Magnetic moments of Ag2CoGeO4 (Pc)

The starting structure is that of Ag2ZnSiO4 (Pc), with Zn replaced by Co, and Si replaced by Ge.

Method
VASP relaxed the atoms and the lattice in PBE+U, with PBE PAW potentials (O, Co, Ge_d, Ag), a 520 eV cutoff, Gaussian smearing of 0.05 eV, U = 3.32 eV on Co d and 5×4×3 k-points along the computed cell's own vectors. r2SCAN was run once at that geometry, with no U, from the same starting spins. The spins are collinear and spin–orbit coupling is left out, so no moment has an orbital part. An atom's moment is the part within a sphere round it, so the atoms' moments needn't add up to the cell's. In a test, such moments on V to Ni lay typically 0.2 to 0.4 μB from measured ordered moments. In a test, a search of spin orders like the one below ended with antiparallel spins for three in four known antiferromagnets, and with parallel ones for seven in eight ferromagnets.

Computing times, on virtual CPUs of a shared Intel Xeon server
Method | k-points | Work | Runs | Total CPU time
PBE+U (VASP) | 5×4×3 | 1 cell of 16 atoms, relaxed | 9 | 2.8 h
r2SCAN (VASP) | 5×4×3 | 1 cell of 16 atoms, fixed geometry | 1 | 76 min
A total includes any relaxation, mostly from another method's geometry, and further runs for band edges, spin states, other properties or references, whose cells and meshes can differ.

The PBE+U formation energy is against the pure elements, each relaxed by the same method but with no U on Co. It includes the fitted corrections of Wang et al. (2021) that the Materials Project uses: −0.687 eV for each O and −1.638 eV for each Co. In a test on known compounds, such values lay typically 0.05 eV per atom from measured enthalpies, and over 0.18 in one case of ten. It doesn't show whether the crystal is stable against other compounds.

Structure
The crystal is monoclinic (Pc). Its 16-atom cell in POSCAR format:
Ag2CoGeO4
1.0
5.6543 0 -0.0148
0 5.6666 0
-5.551 0 7.1634
O Co Ge Ag
8 2 2 4
Direct
0.6056 0.2973 0.789
0.6056 0.7027 0.289
0.2999 0.7954 0.4515
0.2999 0.2046 0.9515
0.1497 0.6218 0.7253
0.9792 0.155 0.5482
0.1497 0.3782 0.2253
0.9792 0.845 0.0482
0.0056 0.8154 0.5034
0.0056 0.1846 0.0034
0.2595 0.6808 0.2537
0.2595 0.3192 0.7537
0.5313 0.1874 0.5154
0.5313 0.8126 0.0154
0.7462 0.3006 0.2425
0.7462 0.6994 0.7425

Spin moments in μB, in the same order of atoms:
PBE+U: −0.04 0.04 0.03 −0.03 0.04 0.03 −0.04 −0.03 2.69 −2.69 0.00 0.00 0.00 0.00 0.00 0.00
r2SCAN: −0.06 0.06 0.04 −0.04 0.06 0.05 −0.06 −0.05 2.64 −2.64 0.00 0.00 0.00 0.00 0.00 0.00

Results
Property | Method and value
Net spin moment of the 16-atom cell | PBE+U gives 0.00 μB, r2SCAN gives 0.00 μB
Formation energy | PBE+U gives −1.233 eV/atom
Volume | PBE+U gives 14.32 Å³ per atom

In PBE+U the state given has antiparallel spins that cancel, and a gap at the computed k-points. Its spins started with sizes of 4 μB on Co. The crystal was first relaxed from a start with parallel spins, and one other pattern of signs was then tried at that geometry. That lay 1 meV per atom of Co below the first state, so it was relaxed in its turn and is the one given. The first had parallel spins, with a net moment of 6.00 μB for this cell. So small a difference leaves the true order open. The relaxation kept the symmetry of the atoms and their starting spins. Any distortions of under 0.02 Å were then averaged out.